Relaxed structures: InGaZnO4

One point defect at a time was put into InGaZnO4: O vacancy (next to 2 Ga, 1 In and 1 Zn); In-on-Ga antisite; Zn-on-In antisite. The perfect cell has 28 atoms. Its lattice was held, and the atoms relaxed.

A neutral O vacancy (next to 2 Ga, 1 In and 1 Zn) in InGaZnO4 (Imma), 28-atom cell, relaxed in r2SCAN:
27
Lattice="0 6.0292 0 6.1848 0 0 0 0 -8.6397" pbc="T T T"
O 1.721 1.507 -8.556
O 4.493 4.522 -8.595
Zn 6.133 1.507 -7.525
O 3.096 3.051 -6.626
In 1.54 4.522 -6.582
O 3.096 5.993 -6.626
In 4.622 4.522 -6.411
O 0.001 3.046 -6.229
O 0.001 5.998 -6.229
Zn 3.082 1.507 -5.384
Ga 0.181 3.109 -4.27
O 1.501 4.522 -4.336
O 4.886 4.522 -4.279
Ga 0.181 5.935 -4.27
O 1.297 1.507 -4.246
Zn 3.175 4.522 -3.132
In 4.389 1.507 -2.845
O 6.082 0.051 -2.36
O 6.082 2.964 -2.36
O 3.03 0.069 -1.978
In 1.388 1.507 -1.987
O 3.03 2.945 -1.978
Zn 6.16 4.522 -1.11
Ga 3.196 0.042 -0.018
O 4.49 1.507 -0.01
Ga 3.196 2.972 -0.018
O 1.733 4.522 -0.039

A neutral O vacancy (next to 2 Ga, 1 In and 1 Zn) in InGaZnO4 (Imma), 28-atom cell, relaxed in PBEsol:
27
Lattice="0 6.0377 0 6.1806 0 0 0 0 -8.6444" pbc="T T T"
O 1.719 1.509 -8.556
O 4.497 4.528 -8.599
Zn 6.125 1.509 -7.53
O 3.093 3.052 -6.626
In 1.536 4.528 -6.589
O 3.093 6.005 -6.626
In 4.618 4.528 -6.412
O 6.18 3.045 -6.235
O 6.18 6.011 -6.235
Zn 3.064 1.509 -5.391
Ga 0.178 3.111 -4.27
O 1.503 4.528 -4.339
O 4.875 4.528 -4.277
Ga 0.178 5.945 -4.27
O 1.309 1.509 -4.247
Zn 3.167 4.528 -3.137
In 4.387 1.509 -2.85
O 6.077 0.049 -2.354
O 6.077 2.97 -2.354
O 3.03 0.068 -1.986
In 1.387 1.509 -1.985
O 3.03 2.951 -1.986
Zn 6.159 4.528 -1.109
Ga 3.197 0.042 -0.019
O 4.495 1.509 -0.016
Ga 3.197 2.977 -0.019
O 1.734 4.528 -0.044

A neutral O vacancy (next to 2 Ga, 1 In and 1 Zn) in InGaZnO4 (Imma), 28-atom cell, relaxed in r2SCAN+D4:
27
Lattice="0 6.0118 0 6.1679 0 0 0 0 -8.6186" pbc="T T T"
O 4.482 4.509 -8.575
O 1.717 1.503 -8.532
Zn 6.117 1.503 -7.51
O 3.088 3.039 -6.609
In 1.535 4.509 -6.566
O 3.088 5.979 -6.609
In 4.61 4.509 -6.395
O 0 3.034 -6.214
O 0 5.984 -6.214
Zn 3.083 1.503 -5.364
Ga 0.179 3.097 -4.26
O 1.499 4.509 -4.325
O 4.87 4.509 -4.268
Ga 0.179 5.92 -4.26
O 1.298 1.503 -4.234
Zn 3.165 4.509 -3.128
In 4.375 1.503 -2.839
O 6.061 0.049 -2.353
O 6.061 2.956 -2.353
O 3.019 0.068 -1.974
In 1.381 1.503 -1.98
O 3.019 2.938 -1.974
Zn 6.144 4.509 -1.105
Ga 3.188 0.042 -0.019
O 4.483 1.503 -0.017
Ga 3.188 2.964 -0.019
O 1.727 4.509 -0.041

A neutral In-on-Ga antisite in InGaZnO4 (Imma), 28-atom cell, relaxed in r2SCAN:
{"group": "P2/m", "cell": {"a": 6.029, "b": 6.185, "c": 8.64, "beta": 90.0}, "sites": [["Ga", "1b", 0, 0.5, 0], ["Ga", "1e", 0.5, 0.5, 0], ["Ga", "1g", 0.5, 0, 0.5], ["In", "1c", 0, 0, 0.5], ["In", "4o", 0.2557, 0.2511, 0.2469], ["O", "2m", 0.0138, 0, 0.2515], ["O", "2m", 0.498, 0, 0.2688], ["O", "2n", 0.0083, 0.5, 0.2311], ["O", "2n", 0.4964, 0.5, 0.2271], ["O", "4o", 0.251, 0.28, 0.9995], ["O", "4o", 0.2654, 0.2328, 0.4967], ["Zn", "2m", 0.2504, 0, 0.8789], ["Zn", "2n", 0.2524, 0.5, 0.6295]]}

A neutral In-on-Ga antisite in InGaZnO4 (Imma), 28-atom cell, relaxed in PBEsol:
{"group": "P2/m", "cell": {"a": 6.038, "b": 6.181, "c": 8.644, "beta": 90.0}, "sites": [["Ga", "1b", 0, 0.5, 0], ["Ga", "1e", 0.5, 0.5, 0], ["Ga", "1g", 0.5, 0, 0.5], ["In", "1c", 0, 0, 0.5], ["In", "4o", 0.2554, 0.2511, 0.2469], ["O", "2m", 0.0129, 0, 0.2513], ["O", "2m", 0.4983, 0, 0.2684], ["O", "2n", 0.0076, 0.5, 0.2316], ["O", "2n", 0.4968, 0.5, 0.2276], ["O", "4o", 0.251, 0.2793, 0.9992], ["O", "4o", 0.2653, 0.2335, 0.497], ["Zn", "2m", 0.2506, 0, 0.879], ["Zn", "2n", 0.2524, 0.5, 0.6293]]}

A neutral In-on-Ga antisite in InGaZnO4 (Imma), 28-atom cell, relaxed in r2SCAN+D4:
{"group": "P2/m", "cell": {"a": 6.012, "b": 6.168, "c": 8.619, "beta": 90.0}, "sites": [["Ga", "1b", 0, 0.5, 0], ["Ga", "1e", 0.5, 0.5, 0], ["Ga", "1g", 0.5, 0, 0.5], ["In", "1c", 0, 0, 0.5], ["In", "4o", 0.2557, 0.2511, 0.2469], ["O", "2m", 0.0135, 0, 0.2514], ["O", "2m", 0.4984, 0, 0.2688], ["O", "2n", 0.008, 0.5, 0.2312], ["O", "2n", 0.4968, 0.5, 0.2272], ["O", "4o", 0.251, 0.2798, 0.9994], ["O", "4o", 0.2654, 0.2331, 0.4969], ["Zn", "2m", 0.2504, 0, 0.8793], ["Zn", "2n", 0.2523, 0.5, 0.6293]]}

A neutral Zn-on-In antisite in InGaZnO4 (Imma), 28-atom cell, spin-polarized, relaxed in r2SCAN:
{"group": "P2/m", "cell": {"a": 6.185, "b": 6.029, "c": 8.64, "beta": 90.0}, "sites": [["Ga", "4o", 0.2441, 0.2516, 0.7539], ["In", "1c", 0, 0, 0.5], ["In", "1e", 0.5, 0.5, 0], ["In", "1g", 0.5, 0, 0.5], ["O", "2m", 0.027, 0, 0.7495], ["O", "2m", 0.4699, 0, 0.7525], ["O", "2n", 0.0226, 0.5, 0.758], ["O", "2n", 0.468, 0.5, 0.7515], ["O", "4o", 0.2406, 0.2633, 0.9831], ["O", "4o", 0.2492, 0.245, 0.5207], ["Zn", "1b", 0, 0.5, 0], ["Zn", "2m", 0.2456, 0, 0.1196], ["Zn", "2n", 0.2526, 0.5, 0.3741]]}

A neutral Zn-on-In antisite in InGaZnO4 (Imma), 28-atom cell, spin-polarized, relaxed in PBEsol:
{"group": "P2/m", "cell": {"a": 6.181, "b": 6.038, "c": 8.644, "beta": 90.0}, "sites": [["Ga", "4o", 0.2438, 0.2518, 0.7538], ["In", "1c", 0, 0, 0.5], ["In", "1e", 0.5, 0.5, 0], ["In", "1g", 0.5, 0, 0.5], ["O", "2m", 0.0262, 0, 0.7498], ["O", "2m", 0.4704, 0, 0.7528], ["O", "2n", 0.022, 0.5, 0.7578], ["O", "2n", 0.4689, 0.5, 0.7512], ["O", "4o", 0.2402, 0.2631, 0.9837], ["O", "4o", 0.2494, 0.2455, 0.5202], ["Zn", "1b", 0, 0.5, 0], ["Zn", "2m", 0.2462, 0, 0.1196], ["Zn", "2n", 0.2519, 0.5, 0.3738]]}

A neutral Zn-on-In antisite in InGaZnO4 (Imma), 28-atom cell, spin-polarized, relaxed in r2SCAN+D4:
{"group": "P2/m", "cell": {"a": 6.168, "b": 6.012, "c": 8.619, "beta": 90.0}, "sites": [["Ga", "4o", 0.244, 0.2516, 0.7539], ["In", "1c", 0, 0, 0.5], ["In", "1e", 0.5, 0.5, 0], ["In", "1g", 0.5, 0, 0.5], ["O", "2m", 0.0267, 0, 0.7496], ["O", "2m", 0.4701, 0, 0.7526], ["O", "2n", 0.0221, 0.5, 0.7581], ["O", "2n", 0.4681, 0.5, 0.7513], ["O", "4o", 0.2404, 0.2631, 0.9833], ["O", "4o", 0.2492, 0.2454, 0.5207], ["Zn", "1b", 0, 0.5, 0], ["Zn", "2m", 0.2458, 0, 0.1199], ["Zn", "2n", 0.2526, 0.5, 0.3738]]}
